Relaxed structures from a DFT study of As on O's site in HfO2 (Pca21)

They can include metastable forms and reference structures, such as a clean host or a free molecule. Learned potentials proposed many of the starting structures, and made any amorphous part.

A periodic cell (AsHf32O63, charge +1), relaxed in r2SCAN:
96
Lattice="10.4923 0 0 5.2462 -10.0601 0 5.2462 0 -10.1175" pbc="T T T"
Hf 10.691 -8.88 -10.089
Hf 15.889 -8.866 -10.114
Hf 15.885 -3.829 -10.097
Hf 8.039 -1.153 -10.099
O 9.178 -4.739 -8.984
O 14.511 -9.864 -8.878
O 19.76 -9.876 -8.868
O 11.865 -5.191 -8.869
O 6.656 -0.181 -8.853
O 11.881 -0.18 -8.877
O 17.091 -5.242 -8.81
O 14.484 -4.809 -8.842
O 8.451 -7.257 -8.397
O 11.203 -2.831 -8.378
O 11.199 -7.933 -8.298
O 16.387 -7.906 -8.287
O 13.792 -7.204 -8.332
O 5.895 -2.842 -8.309
O 13.785 -2.151 -8.313
O 8.561 -2.144 -8.309
Hf 10.147 -6.235 -7.983
Hf 12.968 -8.874 -7.562
Hf 18.159 -8.919 -7.607
Hf 15.515 -6.195 -7.571
Hf 7.636 -3.838 -7.602
Hf 12.935 -3.796 -7.614
Hf 10.304 -1.169 -7.634
Hf 5.076 -1.148 -7.61
O 8.784 -5.093 -6.538
O 14.372 -9.887 -6.358
O 9.113 -9.828 -6.331
O 6.277 -5.181 -6.275
O 14.142 -4.913 -6.294
O 6.462 -0.237 -6.336
O 11.733 -0.234 -6.339
As 11.284 -5.639 -5.903
O 4.492 -2.199 -5.854
O 9.734 -2.16 -5.881
O 7.226 -7.907 -5.799
O 15.087 -7.261 -5.774
O 10.001 -7.074 -5.803
O 7.156 -2.86 -5.773
O 12.323 -2.922 -5.752
O 12.56 -8.09 -5.641
Hf 10.725 -8.927 -5.054
Hf 15.953 -8.937 -5.068
Hf 7.973 -6.194 -5.065
Hf 8.039 -1.154 -5.111
Hf 13.315 -1.187 -5.085
Hf 5.39 -3.822 -5.021
Hf 13.476 -6.342 -4.848
Hf 10.54 -3.495 -4.684
O 9.309 -9.896 -3.819
O 14.525 -9.872 -3.809
O 6.726 -5.212 -3.767
O 9.293 -4.867 -3.801
O 14.682 -4.925 -3.759
O 6.661 -0.221 -3.798
O 11.934 -0.197 -3.802
O 12.069 -5.149 -3.537
O 8.772 -2.285 -3.417
O 6.002 -7.895 -3.28
O 11.253 -7.861 -3.284
O 8.654 -7.233 -3.301
O 6.025 -2.828 -3.256
O 3.415 -2.221 -3.345
O 13.921 -7.251 -3.046
O 11.313 -2.734 -3.017
Hf 7.745 -8.865 -2.549
Hf 12.92 -8.91 -2.519
Hf 10.371 -6.188 -2.517
Hf 7.729 -3.851 -2.541
Hf 5.087 -1.166 -2.539
Hf 10.329 -1.056 -2.462
Hf 5.175 -6.232 -2.446
Hf 13.043 -3.81 -2.419
O 9.096 -9.86 -1.283
O 14.336 -9.828 -1.263
O 6.506 -5.176 -1.256
O 3.873 -4.876 -1.288
O 9.1 -4.819 -1.272
O 1.242 -0.163 -1.254
O 6.463 -0.182 -1.272
O 11.679 -5.202 -1.17
O 7.152 -7.838 -0.774
O 7.172 -2.812 -0.771
O 4.506 -2.181 -0.785
O 12.376 -7.885 -0.746
O 9.778 -7.185 -0.733
O 9.769 -2.128 -0.719
O 1.939 -2.873 -0.609
O 4.595 -7.121 -0.533
Hf 13.189 -6.175 -0.051
Hf 8.051 -6.18 -0.001
Hf 5.425 -3.814 -0.037
Hf 8.025 -1.15 -0.003

A periodic cell (AsHf32O63, charge +3), relaxed in r2SCAN:
96
Lattice="10.4923 0 0 5.2462 -10.0601 0 5.2462 0 -10.1175" pbc="T T T"
Hf 15.918 -8.895 -10.114
Hf 15.89 -3.811 -10.101
Hf 10.697 -3.722 -10.105
O 9.202 -4.738 -8.972
O 14.528 -9.88 -8.867
O 19.789 -9.881 -8.865
O 6.683 -0.289 -8.892
O 11.91 -0.177 -8.858
O 11.963 -5.195 -8.799
O 17.109 -5.222 -8.834
O 14.545 -4.828 -8.829
Hf 10.307 -6.454 -8.707
O 11.242 -8.118 -8.37
O 16.419 -7.896 -8.28
O 8.49 -7.175 -8.315
O 13.832 -7.215 -8.328
O 5.97 -2.858 -8.28
O 11.237 -2.827 -8.317
O 8.617 -2.169 -8.289
O 13.866 -2.144 -8.326
Hf 13.005 -8.929 -7.656
Hf 18.183 -8.876 -7.581
Hf 7.718 -3.864 -7.589
Hf 13.022 -3.76 -7.624
Hf 5.121 -1.151 -7.588
Hf 10.335 -1.148 -7.587
Hf 15.543 -6.208 -7.55
O 9.127 -9.819 -6.313
O 14.345 -9.811 -6.328
As 10.883 -6.09 -6.275
O 6.417 -5.181 -6.285
O 14.179 -4.904 -6.312
O 11.744 -0.194 -6.329
O 6.515 -0.121 -6.332
O 9.104 -4.816 -6.221
O 12.241 -7.612 -5.877
O 7.208 -7.864 -5.755
O 12.365 -2.952 -5.792
O 7.179 -2.831 -5.779
O 4.517 -2.17 -5.816
O 9.81 -2.083 -5.763
O 15.041 -7.219 -5.724
O 9.838 -7.076 -5.214
Hf 13.277 -1.184 -5.075
Hf 8.058 -1.145 -5.079
Hf 10.671 -8.976 -4.989
Hf 15.95 -8.898 -5.037
Hf 7.948 -6.145 -4.978
Hf 5.441 -3.792 -5.022
Hf 13.444 -6.214 -4.869
Hf 10.583 -3.703 -4.9
O 9.263 -9.872 -3.801
O 14.505 -9.842 -3.808
O 11.953 -5.179 -3.778
O 14.614 -4.847 -3.773
O 6.643 -0.189 -3.819
O 11.903 -0.19 -3.814
O 6.659 -5.189 -3.717
O 9.261 -4.801 -3.72
O 3.352 -2.185 -3.301
O 8.618 -2.176 -3.292
O 5.943 -7.902 -3.206
O 11.241 -7.929 -3.194
O 5.986 -2.822 -3.245
O 11.22 -2.825 -3.183
O 13.875 -7.199 -3.122
O 8.497 -7.143 -3.107
Hf 10.303 -6.224 -2.567
Hf 10.316 -1.139 -2.554
Hf 7.711 -8.884 -2.514
Hf 12.944 -8.907 -2.506
Hf 5.144 -6.181 -2.457
Hf 7.728 -3.822 -2.487
Hf 12.978 -3.836 -2.507
Hf 5.076 -1.151 -2.538
O 9.115 -9.864 -1.265
O 14.379 -9.848 -1.281
O 11.64 -5.2 -1.281
O 3.789 -4.925 -1.314
O 1.289 -0.272 -1.312
O 6.493 -0.2 -1.276
O 6.446 -5.19 -1.174
O 9.087 -4.814 -1.232
O 4.538 -2.171 -0.785
O 7.157 -7.907 -0.691
O 12.43 -7.911 -0.708
O 9.829 -7.191 -0.715
O 1.951 -2.908 -0.682
O 7.192 -2.818 -0.702
O 9.801 -2.127 -0.727
O 4.606 -7.181 -0.491
Hf 5.491 -9.091 -0.062
Hf 13.064 -6.133 -0.084
Hf 8.14 -6.211 -0.014
Hf 2.825 -1.216 -0.011
Hf 8.059 -1.125 -0.001

A periodic cell (AsHf32O63, atomic moments summing to 0.7 μB), relaxed in r2SCAN:
96
Lattice="10.4923 0 0 5.2462 -10.0601 0 5.2462 0 -10.1175" pbc="T T T"
Hf 10.687 -8.891 -10.094
Hf 15.891 -8.865 -10.113
Hf 15.887 -3.829 -10.095
Hf 8.046 -1.155 -10.097
Hf 13.271 -1.159 -10.108
O 9.19 -4.764 -8.969
O 14.514 -9.864 -8.869
O 19.768 -9.872 -8.865
O 11.868 -5.198 -8.894
O 11.888 -0.174 -8.868
O 17.096 -5.24 -8.823
O 14.486 -4.817 -8.848
O 6.662 -0.189 -8.849
O 8.423 -7.253 -8.4
O 11.217 -2.819 -8.383
O 11.195 -7.938 -8.309
O 16.382 -7.909 -8.292
O 13.79 -7.194 -8.319
O 5.898 -2.856 -8.296
O 8.567 -2.151 -8.306
O 13.794 -2.145 -8.305
Hf 10.128 -6.272 -7.918
Hf 12.954 -8.864 -7.552
Hf 18.158 -8.92 -7.584
Hf 15.539 -6.191 -7.58
Hf 7.658 -3.854 -7.605
Hf 12.943 -3.819 -7.596
Hf 5.07 -1.159 -7.593
Hf 10.309 -1.168 -7.628
O 8.839 -5.041 -6.502
O 9.073 -9.891 -6.343
O 14.348 -9.879 -6.349
O 6.35 -5.217 -6.295
O 14.289 -4.84 -6.29
O 6.45 -0.214 -6.332
O 11.7 -0.214 -6.338
As 11.457 -5.457 -6.062
O 9.76 -7.289 -5.868
O 9.741 -2.143 -5.865
O 7.157 -7.921 -5.787
O 15.071 -7.248 -5.783
O 7.166 -2.86 -5.782
O 4.533 -2.183 -5.806
O 12.362 -2.827 -5.739
O 12.53 -8.048 -5.638
Hf 10.684 -8.88 -5.072
Hf 15.931 -8.933 -5.066
Hf 8.027 -6.234 -5.096
Hf 5.416 -3.853 -5.052
Hf 13.321 -1.174 -5.065
Hf 8.021 -1.15 -5.101
Hf 13.488 -6.303 -4.87
Hf 10.57 -3.509 -4.722
O 9.305 -9.873 -3.805
O 14.511 -9.871 -3.803
O 6.728 -5.23 -3.786
O 9.315 -4.868 -3.819
O 14.669 -4.905 -3.754
O 6.662 -0.237 -3.781
O 11.918 -0.195 -3.798
O 12.051 -5.167 -3.546
O 8.747 -2.274 -3.398
O 5.981 -7.906 -3.257
O 11.23 -7.869 -3.273
O 8.631 -7.216 -3.262
O 6.014 -2.845 -3.252
O 3.399 -2.198 -3.298
O 13.904 -7.242 -3.068
O 11.298 -2.75 -3.025
Hf 7.725 -3.864 -2.56
Hf 7.738 -8.868 -2.543
Hf 12.911 -8.91 -2.527
Hf 5.168 -6.23 -2.457
Hf 10.372 -6.183 -2.525
Hf 5.094 -1.172 -2.541
Hf 10.318 -1.067 -2.468
Hf 13.032 -3.817 -2.425
O 9.093 -9.86 -1.275
O 14.328 -9.839 -1.264
O 6.504 -5.186 -1.269
O 3.871 -4.874 -1.284
O 9.1 -4.817 -1.278
O 1.238 -0.174 -1.254
O 6.458 -0.182 -1.263
O 11.681 -5.199 -1.174
O 7.158 -7.854 -0.755
O 12.376 -7.883 -0.752
O 7.18 -2.821 -0.775
O 4.522 -2.178 -0.764
O 9.786 -7.18 -0.72
O 9.778 -2.128 -0.709
O 4.586 -7.141 -0.559
O 1.943 -2.875 -0.609
Hf 13.2 -6.179 -0.055
Hf 8.049 -6.183 -0.003
Hf 5.435 -3.827 -0.025

A periodic cell (AsHf32O63, charge +2, atomic moments summing to 0.8 μB), relaxed in r2SCAN:
96
Lattice="10.4923 0 0 5.2462 -10.0601 0 5.2462 0 -10.1175" pbc="T T T"
Hf 10.689 -8.869 -10.08
Hf 13.286 -6.17 -10.087
Hf 8.035 -1.163 -10.108
O 9.186 -4.756 -8.981
O 14.506 -9.855 -8.882
O 19.761 -9.87 -8.865
O 17.096 -5.236 -8.853
O 6.658 -0.172 -8.854
O 11.88 -0.18 -8.88
O 11.862 -5.198 -8.778
O 14.493 -4.794 -8.85
O 8.476 -7.25 -8.398
O 11.214 -2.83 -8.354
O 11.189 -7.917 -8.267
O 16.407 -7.902 -8.298
O 13.798 -7.193 -8.309
O 5.908 -2.837 -8.341
O 8.566 -2.151 -8.325
O 13.791 -2.133 -8.31
Hf 10.121 -6.229 -7.93
Hf 12.97 -8.877 -7.573
Hf 18.165 -8.923 -7.608
Hf 15.539 -6.186 -7.602
Hf 7.639 -3.835 -7.616
Hf 12.964 -3.765 -7.586
Hf 10.303 -1.155 -7.649
Hf 5.085 -1.146 -7.619
O 8.818 -5.091 -6.539
O 14.375 -9.866 -6.36
O 9.127 -9.825 -6.328
O 6.307 -5.186 -6.288
O 14.182 -4.916 -6.303
O 6.468 -0.233 -6.336
O 11.746 -0.24 -6.342
O 4.482 -2.213 -5.866
O 9.72 -2.131 -5.906
O 7.25 -7.915 -5.794
O 15.129 -7.27 -5.793
As 11.294 -5.602 -5.752
O 7.155 -2.86 -5.788
O 10.046 -7.027 -5.725
O 12.306 -2.937 -5.723
O 12.556 -8.077 -5.634
Hf 15.969 -8.957 -5.065
Hf 7.954 -6.186 -5.059
Hf 13.32 -1.192 -5.082
Hf 8.031 -1.139 -5.125
Hf 10.722 -8.947 -5.037
Hf 5.396 -3.824 -5.03
Hf 13.541 -6.384 -4.908
Hf 10.458 -3.439 -4.662
O 9.3 -9.909 -3.816
O 14.521 -9.882 -3.812
O 6.7 -5.221 -3.752
O 9.262 -4.875 -3.8
O 14.652 -4.924 -3.767
O 6.66 -0.224 -3.801
O 11.93 -0.21 -3.798
O 11.987 -5.208 -3.691
O 8.79 -2.31 -3.45
O 5.987 -7.903 -3.273
O 11.223 -7.89 -3.254
O 8.624 -7.238 -3.296
O 6.026 -2.829 -3.263
O 3.411 -2.235 -3.335
O 13.914 -7.238 -3.07
O 11.305 -2.747 -3.013
Hf 7.731 -8.875 -2.535
Hf 12.917 -8.905 -2.52
Hf 10.314 -6.227 -2.504
Hf 7.715 -3.853 -2.527
Hf 13.031 -3.848 -2.481
Hf 5.086 -1.172 -2.529
Hf 5.174 -6.227 -2.433
Hf 10.332 -1.048 -2.449
O 9.093 -9.865 -1.284
O 14.338 -9.823 -1.263
O 11.697 -5.207 -1.261
O 3.865 -4.859 -1.3
O 9.093 -4.827 -1.269
O 6.47 -0.182 -1.277
O 6.497 -5.175 -1.216
O 1.237 -0.157 -1.249
O 7.147 -7.833 -0.757
O 7.174 -2.81 -0.767
O 4.526 -2.168 -0.761
O 12.379 -7.884 -0.749
O 9.765 -7.183 -0.713
O 1.957 -2.885 -0.655
O 9.766 -2.132 -0.728
O 4.591 -7.115 -0.541
Hf 13.199 -6.17 -0.074
Hf 10.649 -8.87 0.001
Hf 5.426 -3.8 -0.009
Hf 10.652 -3.832 -0.015
Hf 8.027 -1.143 -0.005

A periodic cell (AsHf32O63, charge +5), relaxed in r2SCAN:
96
Lattice="10.4923 0 0 5.2462 -10.0601 0 5.2462 0 -10.1175" pbc="T T T"
Hf 15.903 -8.863 -10.093
Hf 10.668 -8.819 -10.086
Hf 10.684 -3.803 -10.067
Hf 15.945 -3.844 -10.106
O 14.474 -9.846 -8.857
O 9.261 -4.812 -8.851
O 6.61 -0.223 -8.87
O 11.874 -0.182 -8.865
O 19.77 -9.814 -8.83
O 17.193 -5.214 -8.835
O 12.114 -5.102 -8.766
O 14.636 -4.871 -8.777
O 13.88 -2.083 -8.452
O 8.372 -7.304 -8.421
O 5.968 -2.804 -8.383
O 16.3 -7.915 -8.261
O 11.264 -2.811 -8.309
O 8.578 -2.162 -8.345
O 11.155 -7.861 -8.239
O 13.605 -7.171 -8.188
Hf 12.946 -9.125 -7.612
Hf 18.122 -8.988 -7.555
Hf 9.795 -6.31 -7.574
Hf 7.621 -3.784 -7.565
Hf 5.064 -1.16 -7.629
Hf 10.295 -1.171 -7.608
Hf 15.587 -6.224 -7.486
Hf 13.033 -3.542 -7.523
As 12.299 -6.354 -7.243
O 13.579 -5.305 -6.439
O 9.043 -9.992 -6.295
O 14.305 -9.876 -6.306
O 6.189 -5.073 -6.255
O 8.866 -4.962 -6.295
O 6.422 -0.157 -6.318
O 11.672 -0.222 -6.303
O 14.766 -2.508 -6.07
O 12.452 -7.796 -5.942
O 9.679 -2.184 -5.91
O 17.604 -7.849 -5.839
O 9.689 -7.278 -5.774
O 12.219 -2.917 -5.759
O 7.063 -2.744 -5.807
O 15.003 -7.202 -5.635
Hf 10.619 -8.911 -5.049
Hf 15.935 -8.871 -5.024
Hf 13.239 -1.223 -5.031
Hf 8.048 -1.149 -5.038
Hf 7.961 -6.265 -4.904
Hf 5.447 -3.707 -4.892
Hf 10.46 -3.547 -4.703
Hf 13.302 -6.444 -4.577
O 11.893 -5.08 -3.933
O 9.312 -9.883 -3.791
O 14.526 -9.86 -3.762
O 14.579 -4.938 -3.842
O 11.948 -0.163 -3.773
O 6.662 -0.145 -3.785
O 6.711 -5.14 -3.693
O 9.297 -4.915 -3.739
O 11.479 -7.687 -3.498
O 8.845 -2.342 -3.474
O 3.52 -2.274 -3.397
O 6.066 -7.817 -3.279
O 8.7 -7.265 -3.227
O 6.123 -2.734 -3.239
O 11.358 -2.703 -3.161
O 13.978 -7.242 -2.923
Hf 7.729 -8.879 -2.475
Hf 12.943 -8.933 -2.453
Hf 10.378 -6.211 -2.526
Hf 7.773 -3.799 -2.459
Hf 13.027 -3.836 -2.536
Hf 5.103 -1.132 -2.488
Hf 10.374 -1.062 -2.453
Hf 5.216 -6.179 -2.414
O 9.114 -9.873 -1.259
O 11.769 -5.205 -1.328
O 3.915 -4.785 -1.295
O 6.489 -0.155 -1.264
O 14.375 -9.809 -1.241
O 6.548 -5.165 -1.169
O 9.166 -4.799 -1.248
O 1.246 -0.128 -1.24
O 12.347 -7.85 -0.758
O 1.954 -2.861 -0.753
O 9.779 -2.16 -0.788
O 7.176 -7.818 -0.703
O 9.787 -7.182 -0.713
O 7.175 -2.792 -0.739
O 4.558 -2.164 -0.731
O 4.597 -7.101 -0.578
Hf 8.108 -6.116 -0.063
Hf 13.254 -6.147 -0.087
Hf 2.797 -1.2 -0.016
Hf 8.06 -1.113 -0.033

A periodic cell (AsHf32O63, charge +4, atomic moments summing to 0.8 μB), relaxed in r2SCAN:
96
Lattice="10.4923 0 0 5.2462 -10.0601 0 5.2462 0 -10.1175" pbc="T T T"
Hf 15.913 -8.891 -10.11
Hf 13.373 -6.196 -10.114
Hf 10.707 -3.715 -10.112
Hf 13.297 -1.117 -10.113
O 9.185 -4.711 -8.984
O 14.519 -9.868 -8.872
O 19.788 -9.869 -8.855
O 17.099 -5.214 -8.854
O 6.675 -0.255 -8.886
O 11.908 -0.161 -8.86
O 11.941 -5.189 -8.775
O 14.538 -4.816 -8.831
Hf 10.264 -6.421 -8.67
O 11.251 -2.802 -8.351
O 11.225 -8.076 -8.303
O 16.413 -7.893 -8.283
O 8.466 -7.153 -8.28
O 13.823 -7.203 -8.314
O 5.976 -2.846 -8.308
O 8.609 -2.156 -8.296
O 13.861 -2.138 -8.334
Hf 13.014 -8.926 -7.664
Hf 18.175 -8.877 -7.569
Hf 15.545 -6.202 -7.566
Hf 7.718 -3.854 -7.596
Hf 13.017 -3.75 -7.612
Hf 5.111 -1.156 -7.592
Hf 10.336 -1.136 -7.614
O 9.112 -9.857 -6.307
O 14.338 -9.788 -6.325
O 6.423 -5.187 -6.292
O 14.174 -4.918 -6.304
O 11.736 -0.208 -6.327
O 6.512 -0.126 -6.33
As 10.959 -6.184 -6.168
O 9.136 -4.85 -6.236
O 12.245 -7.604 -5.834
O 12.299 -2.985 -5.784
O 7.172 -2.833 -5.796
O 4.489 -2.205 -5.841
O 9.785 -2.064 -5.827
O 7.194 -7.886 -5.744
O 15.063 -7.231 -5.726
O 9.785 -7.187 -5.378
Hf 13.263 -1.216 -5.078
Hf 8.055 -1.139 -5.102
Hf 10.652 -9.046 -4.975
Hf 15.956 -8.92 -5.029
Hf 7.939 -6.157 -5.002
Hf 5.449 -3.788 -5.03
Hf 13.536 -6.243 -4.831
Hf 10.477 -3.598 -4.804
O 11.917 -5.193 -3.901
O 9.257 -9.916 -3.795
O 14.489 -9.864 -3.798
O 14.634 -4.857 -3.761
O 6.651 -0.217 -3.806
O 11.9 -0.209 -3.804
O 6.662 -5.211 -3.717
O 9.258 -4.872 -3.73
O 8.729 -2.288 -3.416
O 6.014 -2.825 -3.259
O 3.369 -2.218 -3.31
O 5.936 -7.918 -3.185
O 11.233 -7.924 -3.235
O 8.522 -7.188 -3.156
O 13.894 -7.201 -3.079
O 11.251 -2.814 -3.139
Hf 7.71 -8.893 -2.506
Hf 12.93 -8.91 -2.499
Hf 10.29 -6.252 -2.537
Hf 12.986 -3.856 -2.524
Hf 7.731 -3.839 -2.496
Hf 5.079 -1.174 -2.525
Hf 10.321 -1.119 -2.527
Hf 5.175 -6.185 -2.43
O 9.11 -9.87 -1.266
O 14.38 -9.831 -1.271
O 11.657 -5.2 -1.327
O 3.802 -4.922 -1.32
O 1.278 -0.259 -1.293
O 6.489 -0.188 -1.274
O 6.47 -5.183 -1.168
O 9.092 -4.816 -1.237
O 4.533 -2.168 -0.779
O 7.15 -7.894 -0.682
O 12.42 -7.896 -0.72
O 9.812 -7.19 -0.708
O 1.958 -2.913 -0.696
O 7.19 -2.796 -0.748
O 9.786 -2.126 -0.739
O 4.619 -7.137 -0.421
Hf 13.063 -6.123 -0.095
Hf 5.489 -9.063 -0.036
Hf 10.646 -3.811 -0.002
Hf 2.812 -1.217 -0.01

A periodic cell (AsHf32O63, charge +4, atomic moments summing to 0.8 μB), relaxed in r2SCAN:
96
Lattice="10.4923 0 0 5.2462 -10.0601 0 5.2462 0 -10.1175" pbc="T T T"
Hf 8.025 -1.168 -10.07
O 11.75 -5.316 -8.879
O 17.117 -5.205 -8.878
O 9.174 -4.774 -8.874
O 14.465 -4.689 -8.916
O 6.498 -0.127 -8.886
O 11.914 -0.134 -8.863
O 14.648 -9.915 -8.837
O 19.749 -9.828 -8.845
O 11.165 -2.928 -8.357
O 8.598 -7.216 -8.319
O 13.71 -6.889 -8.308
O 5.917 -2.86 -8.338
O 13.71 -2.155 -8.302
O 8.546 -2.114 -8.288
O 16.196 -7.869 -8.235
Hf 15.611 -5.898 -7.655
As 11.738 -8.734 -7.602
Hf 10.168 -6.035 -7.554
Hf 12.884 -3.908 -7.626
Hf 7.66 -3.78 -7.601
Hf 4.917 -1.273 -7.61
Hf 18.163 -8.899 -7.54
Hf 10.363 -1.316 -7.53
Hf 14.318 -8.499 -7.42
O 11.417 -10.044 -6.433
O 8.936 -9.89 -6.291
O 11.681 -5.225 -6.337
O 6.447 -5.147 -6.32
O 9.046 -4.836 -6.346
O 14.322 -4.84 -6.344
O 11.633 -0.174 -6.305
O 14.342 -10.008 -6.176
O 12.438 -7.883 -5.934
O 15.037 -7.299 -5.914
O 7.134 -7.872 -5.751
O 9.778 -7.205 -5.826
O 12.369 -2.86 -5.848
O 7.105 -2.777 -5.824
O 9.771 -2.272 -5.781
O 4.507 -2.166 -5.789
Hf 13.263 -6.183 -5.068
Hf 13.241 -1.221 -5.052
Hf 8.016 -6.211 -5.034
Hf 10.677 -3.892 -5.028
Hf 5.398 -3.82 -5.029
Hf 8.079 -1.26 -4.956
Hf 10.511 -8.857 -4.908
Hf 15.993 -8.937 -4.876
O 6.657 -0.164 -3.889
O 6.64 -5.237 -3.806
O 11.922 -5.244 -3.804
O 9.278 -4.877 -3.813
O 14.519 -4.871 -3.824
O 11.943 -0.191 -3.761
O 9.26 -9.906 -3.73
O 14.565 -9.924 -3.718
O 13.866 -7.268 -3.364
O 11.227 -7.869 -3.251
O 8.609 -7.257 -3.289
O 5.974 -2.855 -3.267
O 11.219 -2.885 -3.263
O 3.343 -2.223 -3.284
O 5.986 -7.9 -3.162
O 8.599 -2.226 -3.235
Hf 12.947 -8.906 -2.577
Hf 7.725 -8.887 -2.45
Hf 5.056 -6.201 -2.538
Hf 10.316 -6.192 -2.515
Hf 7.684 -3.897 -2.527
Hf 12.956 -3.871 -2.529
Hf 5.045 -1.232 -2.511
Hf 10.338 -1.245 -2.504
O 14.286 -9.896 -1.276
O 6.45 -5.234 -1.296
O 11.708 -5.223 -1.278
O 3.833 -4.871 -1.289
O 9.089 -4.843 -1.303
O 1.201 -0.217 -1.288
O 6.459 -0.221 -1.323
O 9.078 -9.881 -1.211
O 12.387 -7.894 -0.733
O 4.501 -7.218 -0.736
O 9.727 -7.231 -0.738
O 7.126 -2.883 -0.729
O 1.904 -2.829 -0.735
O 4.491 -2.186 -0.726
O 9.757 -2.147 -0.699
O 7.088 -7.914 -0.615
Hf 5.278 -9 -0.185
Hf 10.688 -8.925 -0.099
Hf 7.991 -6.182 -0.061
Hf 10.657 -3.828 -0.065
Hf 13.27 -6.204 -0.024
Hf 5.379 -3.885 -0.046
Hf 7.97 -1.194 -0.006

A periodic cell (AsHf32O63, charge +3), relaxed in r2SCAN:
96
Lattice="10.4923 0 0 5.2462 -10.0601 0 5.2462 0 -10.1175" pbc="T T T"
Hf 13.285 -6.207 -10.114
Hf 8.057 -1.178 -10.108
O 11.874 -9.969 -8.887
O 14.578 -9.896 -8.814
O 19.832 -9.773 -8.772
O 11.833 -5.283 -8.799
O 17.119 -5.254 -8.839
O 9.181 -4.806 -8.847
O 14.487 -4.84 -8.841
O 11.927 -0.215 -8.839
O 16.464 -7.868 -8.286
O 13.728 -7.239 -8.303
O 11.162 -2.93 -8.281
O 5.925 -2.843 -8.325
O 8.518 -2.115 -8.25
O 13.806 -2.126 -8.307
As 10.385 -8.389 -8.214
O 8.771 -7.301 -8.181
Hf 15.531 -6.189 -7.565
Hf 7.618 -3.821 -7.598
Hf 12.956 -3.838 -7.568
Hf 10.33 -1.238 -7.555
Hf 13.127 -8.974 -7.474
Hf 18.022 -8.943 -7.472
Hf 5.065 -1.259 -7.478
Hf 10.249 -5.838 -7.418
O 9.041 -9.893 -6.283
O 14.37 -9.914 -6.264
O 6.448 -5.235 -6.324
O 11.715 -5.138 -6.257
O 14.314 -4.854 -6.312
O 9.062 -4.72 -6.297
O 6.516 -0.258 -6.314
O 11.656 -0.175 -6.306
O 12.409 -7.886 -5.813
O 15.013 -7.231 -5.786
O 7.127 -2.881 -5.775
O 12.404 -2.82 -5.784
O 4.528 -2.205 -5.767
O 7.137 -7.895 -5.692
O 9.804 -7.071 -5.702
O 9.792 -2.164 -5.724
Hf 10.67 -8.862 -5.099
Hf 15.873 -8.892 -4.971
Hf 8.032 -6.201 -5.013
Hf 13.275 -6.205 -5.026
Hf 5.414 -3.892 -5.029
Hf 10.68 -3.8 -4.956
Hf 8.017 -1.222 -5.019
Hf 13.279 -1.183 -5.008
O 9.308 -9.872 -3.793
O 14.498 -9.902 -3.774
O 6.633 -5.255 -3.777
O 11.911 -5.213 -3.759
O 9.267 -4.841 -3.775
O 14.511 -4.845 -3.786
O 6.641 -0.188 -3.799
O 11.902 -0.189 -3.82
O 11.198 -7.884 -3.272
O 13.829 -7.224 -3.278
O 8.566 -7.201 -3.246
O 5.954 -2.877 -3.235
O 11.224 -2.866 -3.204
O 3.336 -2.167 -3.225
O 8.57 -2.216 -3.234
O 5.903 -7.987 -3.083
Hf 7.792 -8.931 -2.583
Hf 12.91 -8.89 -2.545
Hf 5.057 -6.193 -2.533
Hf 10.321 -6.215 -2.526
Hf 7.687 -3.897 -2.518
Hf 12.964 -3.852 -2.497
Hf 5.092 -1.176 -2.527
Hf 10.294 -1.222 -2.547
O 1.313 -0.329 -1.353
O 14.315 -9.915 -1.291
O 11.716 -5.239 -1.254
O 3.84 -4.84 -1.26
O 9.083 -4.845 -1.253
O 6.467 -0.203 -1.258
O 9.109 -9.863 -1.243
O 6.452 -5.23 -1.242
O 7.188 -7.883 -0.783
O 4.465 -7.174 -0.781
O 12.407 -7.894 -0.706
O 9.786 -7.2 -0.696
O 1.931 -2.899 -0.651
O 7.136 -2.875 -0.7
O 4.522 -2.173 -0.692
O 9.774 -2.178 -0.713
Hf 5.469 -8.878 -0.483
Hf 10.671 -8.896 0.001
Hf 13.237 -6.17 -0.045
Hf 5.395 -3.874 -0.004
Hf 10.648 -3.873 -0.013
Hf 8.009 -1.23 -0.03
